Relaxed structures: ReNCl4

A uniaxial stress strained ReNCl4 along [001]. Positive strain is tensile. Indices refer to the conventional cell of the ordered crystal (I4). The atoms and the rest of the lattice relaxed, so that the only stress is the imposed one.

ReNCl4 (I4), +0.8% uniaxial strain along [001], relaxed in r2SCAN+rVV10 (VASP):
{"group": "I4", "cell": {"a": 8.167, "c": 4.047}, "sites": [["Cl", "8c", 0.0765, 0.2665, 0.0727], ["N", "2a", 0, 0, 0.5702], ["Re", "2a", 0, 0, 0.984]]}

ReNCl4 (I4), +0.8% uniaxial strain along [001], relaxed in rev-vdW-DF2 (VASP):
{"group": "I4", "cell": {"a": 8.19, "c": 4.023}, "sites": [["Cl", "8c", 0.0772, 0.2673, 0.0731], ["N", "2a", 0, 0, 0.5654], ["Re", "2a", 0, 0, 0.987]]}

ReNCl4 (I4), +1.6% uniaxial strain along [001], relaxed in r2SCAN+rVV10 (VASP):
{"group": "I4", "cell": {"a": 8.149, "c": 4.079}, "sites": [["Cl", "8c", 0.0767, 0.2669, 0.0724], ["N", "2a", 0, 0, 0.5725], ["Re", "2a", 0, 0, 0.9828]]}

ReNCl4 (I4), +1.6% uniaxial strain along [001], relaxed in rev-vdW-DF2 (VASP):
{"group": "I4", "cell": {"a": 8.176, "c": 4.054}, "sites": [["Cl", "8c", 0.0777, 0.2675, 0.0729], ["N", "2a", 0, 0, 0.5678], ["Re", "2a", 0, 0, 0.9857]]}

ReNCl4 (I4), +2.4% uniaxial strain along [001], relaxed in r2SCAN+rVV10 (VASP):
{"group": "I4", "cell": {"a": 8.132, "c": 4.111}, "sites": [["Cl", "8c", 0.0769, 0.2672, 0.0721], ["N", "2a", 0, 0, 0.5748], ["Re", "2a", 0, 0, 0.9817]]}

ReNCl4 (I4), +2.4% uniaxial strain along [001], relaxed in rev-vdW-DF2 (VASP):
{"group": "I4", "cell": {"a": 8.16, "c": 4.086}, "sites": [["Cl", "8c", 0.0778, 0.2678, 0.0726], ["N", "2a", 0, 0, 0.5701], ["Re", "2a", 0, 0, 0.9845]]}

ReNCl4 (I4), +2.4% uniaxial strain along [001], other dimensions held, relaxed in r2SCAN+rVV10 (VASP):
{"group": "I4", "cell": {"a": 8.186, "c": 4.111}, "sites": [["Cl", "8c", 0.0763, 0.2656, 0.0721], ["N", "2a", 0, 0, 0.5749], ["Re", "2a", 0, 0, 0.9818]]}

ReNCl4 (I4), +2.4% uniaxial strain along [001], other dimensions held, relaxed in rev-vdW-DF2 (VASP):
{"group": "I4", "cell": {"a": 8.208, "c": 4.086}, "sites": [["Cl", "8c", 0.077, 0.2664, 0.0725], ["N", "2a", 0, 0, 0.5702], ["Re", "2a", 0, 0, 0.9845]]}
